Relaxed structures: MgCNi3

Biaxial strain was applied to MgCNi3 in the (001) plane. Positive strain is tensile. The atoms and the rest of the lattice relaxed, so that the only stress is the imposed one.

MgCNi3 (Pm-3m), -1% biaxial strain in the (001) plane, relaxed in LDA (VASP):
{"group": "P4/mmm", "cell": {"a": 3.701, "c": 3.763}, "sites": [["C", "1d", 0.5, 0.5, 0.5], ["Mg", "1a", 0, 0, 0], ["Ni", "1c", 0.5, 0.5, 0], ["Ni", "2e", 0, 0.5, 0.5]]}

MgCNi3 (Pm-3m), -2% biaxial strain in the (001) plane, relaxed in PBEsol (our DFT code):
{"group": "P4/mmm", "cell": {"a": 3.697, "c": 3.823}, "sites": [["C", "1d", 0.5, 0.5, 0.5], ["Mg", "1a", 0, 0, 0], ["Ni", "1c", 0.5, 0.5, 0], ["Ni", "2e", 0, 0.5, 0.5]]}

MgCNi3 (Pm-3m), -2% biaxial strain in the (001) plane, relaxed in LDA (VASP):
{"group": "P4/mmm", "cell": {"a": 3.664, "c": 3.789}, "sites": [["C", "1d", 0.5, 0.5, 0.5], ["Mg", "1a", 0, 0, 0], ["Ni", "1c", 0.5, 0.5, 0], ["Ni", "2e", 0, 0.5, 0.5]]}

MgCNi3 (Pm-3m), -3% biaxial strain in the (001) plane, relaxed in PBEsol (our DFT code):
{"group": "P4/mmm", "cell": {"a": 3.659, "c": 3.851}, "sites": [["C", "1d", 0.5, 0.5, 0.5], ["Mg", "1a", 0, 0, 0], ["Ni", "1c", 0.5, 0.5, 0], ["Ni", "2e", 0, 0.5, 0.5]]}

MgCNi3 (Pm-3m), -3% biaxial strain in the (001) plane, relaxed in LDA (VASP):
{"group": "P4/mmm", "cell": {"a": 3.627, "c": 3.817}, "sites": [["C", "1d", 0.5, 0.5, 0.5], ["Mg", "1a", 0, 0, 0], ["Ni", "1c", 0.5, 0.5, 0], ["Ni", "2e", 0, 0.5, 0.5]]}

MgCNi3 (Pm-3m), -3% biaxial strain in the (001) plane, other dimensions held, relaxed in PBEsol (our DFT code):
{"group": "P4/mmm", "cell": {"a": 3.659, "c": 3.772}, "sites": [["C", "1d", 0.5, 0.5, 0.5], ["Mg", "1a", 0, 0, 0], ["Ni", "1c", 0.5, 0.5, 0], ["Ni", "2e", 0, 0.5, 0.5]]}

MgCNi3 (Pm-3m), -3% biaxial strain in the (001) plane, other dimensions held, relaxed in LDA (VASP):
{"group": "P4/mmm", "cell": {"a": 3.627, "c": 3.739}, "sites": [["C", "1d", 0.5, 0.5, 0.5], ["Mg", "1a", 0, 0, 0], ["Ni", "1c", 0.5, 0.5, 0], ["Ni", "2e", 0, 0.5, 0.5]]}
